Relaxed structures: Sr2Bi

Films of Sr2Bi with (100) faces were cut to different thicknesses. Each has the bulk's composition, and bare surfaces. The in-plane lattice was held at the bulk's, and all atoms relaxed.

Sr2Bi (I4/mmm), relaxed in PBEsol (Quantum ESPRESSO):
{"group": "I4/mmm", "cell": {"a": 5.029, "c": 17.906}, "sites": [["Bi", "4e", 0, 0, 0.135], ["Sr", "4c", 0, 0.5, 0], ["Sr", "4e", 0, 0, 0.3226]]}

The (100) surface of Sr2Bi (I4/mmm), 5.0 Å film, relaxed in PBEsol (Quantum ESPRESSO):
12
Lattice="17.9067 0 0 0 5.0288 0 0 0 15.5154" pbc="T T F"
Sr 0 0 5.574
Sr 3.494 2.514 6.458
Sr 14.412 2.514 6.458
Sr 8.953 0 6.825
Bi 6.703 2.514 7.385
Bi 11.204 2.514 7.385
Bi 2.251 0 8.13
Bi 15.656 0 8.13
Sr 0 2.514 8.69
Sr 5.459 0 9.057
Sr 12.448 0 9.057
Sr 8.953 2.514 9.941

The (100) surface of Sr2Bi (I4/mmm), 7.5 Å film, relaxed in PBEsol (Quantum ESPRESSO):
18
Lattice="17.9067 0 0 0 5.0288 0 0 0 18.0308" pbc="T T F"
Sr 8.953 0 5.843
Sr 0 0 6.073
Bi 6.683 2.514 6.636
Bi 11.224 2.514 6.636
Sr 3.428 2.514 6.781
Sr 14.478 2.514 6.781
Bi 2.383 0 9.015
Sr 5.954 0 9.015
Sr 11.953 0 9.015
Bi 15.523 0 9.015
Sr 0 2.514 9.015
Sr 8.953 2.514 9.015
Sr 3.428 2.514 11.25
Sr 14.478 2.514 11.25
Bi 6.683 2.514 11.394
Bi 11.224 2.514 11.394
Sr 0 0 11.958
Sr 8.953 0 12.188

The (100) surface of Sr2Bi (I4/mmm), 10.1 Å film, relaxed in PBEsol (Quantum ESPRESSO):
24
Lattice="17.9067 0 0 0 5.0288 0 0 0 20.5461" pbc="T T F"
Sr 0 0 5.842
Sr 8.953 0 6.357
Sr 3.479 2.514 6.717
Sr 14.427 2.514 6.717
Bi 6.673 2.514 6.964
Bi 11.233 2.514 6.964
Sr 0 2.514 8.592
Bi 2.406 0 8.653
Bi 15.501 0 8.653
Sr 5.871 0 9.157
Sr 12.036 0 9.157
Sr 8.953 2.514 9.312
Sr 0 0 11.234
Sr 3.082 2.514 11.39
Sr 14.824 2.514 11.39
Bi 6.547 2.514 11.893
Bi 11.359 2.514 11.893
Sr 8.953 0 11.955
Bi 2.28 0 13.583
Bi 15.627 0 13.583
Sr 5.474 0 13.829
Sr 12.433 0 13.829
Sr 0 2.514 14.189
Sr 8.953 2.514 14.704
